Relaxed structures: AcAgTeO6

In AcAgTeO6, every Te atom was replaced by S or Se. Each began in the structure of AcAgTeO6, and the atoms and the lattice relaxed within its symmetry.

AcAgTeO6 (P312), relaxed in LAK (VASP):
{"group": "P312", "cell": {"a": 5.499, "c": 5.287}, "sites": [["Ac", "1d", "1/3", "2/3", 0.5], ["Ag", "1a", 0, 0, 0], ["O", "6l", 0.3711, 0.057, 0.7885], ["Te", "1e", "2/3", "1/3", 0]]}

AcAgTeO6 (P312), relaxed in rMS-RPBEl (VASP):
{"group": "P312", "cell": {"a": 5.48, "c": 5.333}, "sites": [["Ac", "1d", "1/3", "2/3", 0.5], ["Ag", "1a", 0, 0, 0], ["O", "6l", 0.367, 0.0535, 0.7881], ["Te", "1e", "2/3", "1/3", 0]]}

AcAgSO6 (P312), unstable to distortion according to a learned potential, relaxed in PBEsol (VASP):
{"group": "P312", "cell": {"a": 5.201, "c": 5.003}, "sites": [["Ac", "1d", "1/3", "2/3", 0.5], ["Ag", "1a", 0, 0, 0], ["O", "6l", 0.4032, 0.0794, 0.8033], ["S", "1e", "2/3", "1/3", 0]]}

AcAgSO6 (P312), unstable to distortion according to a learned potential, relaxed in rMS-RPBEl (VASP):
{"group": "P312", "cell": {"a": 5.258, "c": 5.067}, "sites": [["Ac", "1d", "1/3", "2/3", 0.5], ["Ag", "1a", 0, 0, 0], ["O", "6l", 0.4045, 0.0801, 0.8046], ["S", "1e", "2/3", "1/3", 0]]}

AcAgSeO6 (P312), relaxed in PBEsol (VASP):
{"group": "P312", "cell": {"a": 5.298, "c": 5.156}, "sites": [["Ac", "1d", "1/3", "2/3", 0.5], ["Ag", "1a", 0, 0, 0], ["O", "6l", 0.3817, 0.0656, 0.7936], ["Se", "1e", "2/3", "1/3", 0]]}

AcAgSeO6 (P312), relaxed in LAK (VASP):
{"group": "P312", "cell": {"a": 5.375, "c": 5.187}, "sites": [["Ac", "1d", "1/3", "2/3", 0.5], ["Ag", "1a", 0, 0, 0], ["O", "6l", 0.3877, 0.0692, 0.7958], ["Se", "1e", "2/3", "1/3", 0]]}

AcAgSeO6 (P312), relaxed in rMS-RPBEl (VASP):
{"group": "P312", "cell": {"a": 5.359, "c": 5.226}, "sites": [["Ac", "1d", "1/3", "2/3", 0.5], ["Ag", "1a", 0, 0, 0], ["O", "6l", 0.383, 0.0657, 0.7951], ["Se", "1e", "2/3", "1/3", 0]]}

AcAgSeO6 (P312), held on the lattice of AcAgTeO6, relaxed in r2SCAN (VASP):
{"group": "P312", "cell": {"a": 5.435, "c": 5.287}, "sites": [["Ac", "1d", "1/3", "2/3", 0.5], ["Ag", "1a", 0, 0, 0], ["O", "6l", 0.3876, 0.0689, 0.7998], ["Se", "1e", "2/3", "1/3", 0]]}

AcAgSeO6 (P312), held on the lattice of AcAgTeO6, relaxed in PBEsol (VASP):
{"group": "P312", "cell": {"a": 5.419, "c": 5.261}, "sites": [["Ac", "1d", "1/3", "2/3", 0.5], ["Ag", "1a", 0, 0, 0], ["O", "6l", 0.3846, 0.0667, 0.7976], ["Se", "1e", "2/3", "1/3", 0]]}

AcAgSeO6 (P312), held on the lattice of AcAgTeO6, relaxed in rMS-RPBEl (VASP):
{"group": "P312", "cell": {"a": 5.48, "c": 5.333}, "sites": [["Ac", "1d", "1/3", "2/3", 0.5], ["Ag", "1a", 0, 0, 0], ["O", "6l", 0.3859, 0.0672, 0.7988], ["Se", "1e", "2/3", "1/3", 0]]}
